Relaxed structures: AlCu

Films of AlCu with (100) faces were cut to different thicknesses. Each has the bulk's composition, and bare surfaces. The in-plane lattice was held at the bulk's, and all atoms relaxed.

AlCu (C2/m), relaxed in r2SCAN:
{"group": "C2/m", "cell": {"a": 8.429, "b": 3.644, "c": 7.658, "beta": 116.19}, "sites": [["Al", "4i", 0.1189, 0, 0.9311], ["Al", "4i", 0.134, 0.5, 0.6765], ["Cu", "4i", 0.1192, 0, 0.4334], ["Cu", "4i", 0.1235, 0.5, 0.1856]]}

AlCu (C2/m), relaxed in PBEsol:
{"group": "C2/m", "cell": {"a": 8.465, "b": 3.639, "c": 7.652, "beta": 116.64}, "sites": [["Al", "4i", 0.1184, 0, 0.9307], ["Al", "4i", 0.1362, 0.5, 0.676], ["Cu", "4i", 0.1188, 0, 0.4335], ["Cu", "4i", 0.1225, 0.5, 0.1863]]}

The (100) surface of AlCu (C2/m), 3.8 Å film, relaxed in r2SCAN:
8
Lattice="7.6587 0 0 0 3.6439 0 0 0 15.0415" pbc="T T F"
Al 6.485 0 6.432
Al 1.053 1.822 6.432
Cu 2.913 0 6.85
Cu 4.625 1.822 6.85
Cu 0.796 0 8.191
Cu 6.743 1.822 8.191
Al 4.883 0 8.61
Al 2.656 1.822 8.61

The (100) surface of AlCu (C2/m), 3.8 Å film, relaxed in PBEsol:
8
Lattice="7.6513 0 0 0 3.6389 0 0 0 15.0415" pbc="T T F"
Al 6.463 0 6.411
Al 1.069 1.819 6.411
Cu 2.919 0 6.868
Cu 4.613 1.819 6.868
Cu 0.787 0 8.173
Cu 6.744 1.819 8.173
Al 4.894 0 8.63
Al 2.637 1.819 8.63

The (100) surface of AlCu (C2/m), 7.6 Å film, relaxed in r2SCAN:
16
Lattice="7.6587 0 0 0 3.6439 0 0 0 18.8217" pbc="T T F"
Al 6.585 0 6.475
Al 0.963 1.822 6.464
Cu 2.858 0 6.764
Cu 4.708 1.822 6.789
Al 2.773 1.822 8.425
Cu 6.679 1.822 8.433
Cu 0.862 0 8.484
Al 4.864 0 8.523
Al 0.699 1.822 10.299
Cu 4.702 1.822 10.338
Al 2.791 0 10.397
Cu 6.543 0 10.389
Cu 0.855 0 12.033
Cu 2.706 1.822 12.057
Al 6.637 1.822 12.347
Al 4.601 0 12.357

The (100) surface of AlCu (C2/m), 7.6 Å film, relaxed in PBEsol:
16
Lattice="7.6513 0 0 0 3.6389 0 0 0 18.8217" pbc="T T F"
Al 6.562 0 6.446
Al 0.97 1.819 6.438
Cu 2.865 0 6.766
Cu 4.699 1.819 6.795
Al 2.766 1.819 8.421
Cu 6.672 1.819 8.427
Cu 0.856 0 8.47
Al 4.872 0 8.532
Al 0.687 1.819 10.289
Al 2.792 0 10.4
Cu 6.537 0 10.394
Cu 4.702 1.819 10.352
Cu 0.859 0 12.026
Cu 2.693 1.819 12.056
Al 4.588 0 12.383
Al 6.648 1.819 12.376

The (100) surface of AlCu (C2/m), 11.3 Å film, relaxed in r2SCAN:
24
Lattice="7.6587 0 0 0 3.6439 0 0 0 22.6018" pbc="T T F"
Al 1 1.822 6.413
Al 6.606 0 6.487
Cu 2.876 0 6.763
Cu 4.722 1.822 6.807
Al 2.776 1.822 8.429
Cu 6.692 1.822 8.446
Cu 0.878 0 8.474
Al 4.867 0 8.541
Al 0.741 1.822 10.306
Al 2.742 0 10.408
Cu 6.593 0 10.399
Cu 4.669 1.822 10.367
Cu 0.826 0 12.203
Al 4.676 0 12.194
Cu 2.749 1.822 12.235
Al 6.677 1.822 12.296
Al 2.552 0 14.061
Cu 6.54 0 14.127
Cu 0.726 1.822 14.156
Al 4.642 1.822 14.173
Cu 4.542 0 15.839
Cu 2.697 1.822 15.795
Al 0.812 0 16.115
Al 6.418 1.822 16.189

The (100) surface of AlCu (C2/m), 11.3 Å film, relaxed in PBEsol:
24
Lattice="7.6513 0 0 0 3.6389 0 0 0 22.6018" pbc="T T F"
Al 1.022 1.819 6.376
Al 6.597 0 6.469
Cu 2.891 0 6.766
Cu 4.719 1.819 6.813
Al 2.771 1.819 8.426
Cu 6.687 1.819 8.442
Cu 0.875 0 8.46
Al 4.874 0 8.548
Al 0.73 1.819 10.294
Al 2.735 0 10.411
Cu 6.589 0 10.399
Cu 4.671 1.819 10.372
Cu 0.822 0 12.203
Al 4.676 0 12.191
Cu 2.74 1.819 12.23
Al 6.681 1.819 12.307
Al 2.537 0 14.054
Cu 6.536 0 14.142
Cu 0.724 1.819 14.16
Al 4.64 1.819 14.176
Cu 4.52 0 15.836
Cu 2.692 1.819 15.788
Al 0.814 0 16.133
Al 6.389 1.819 16.226
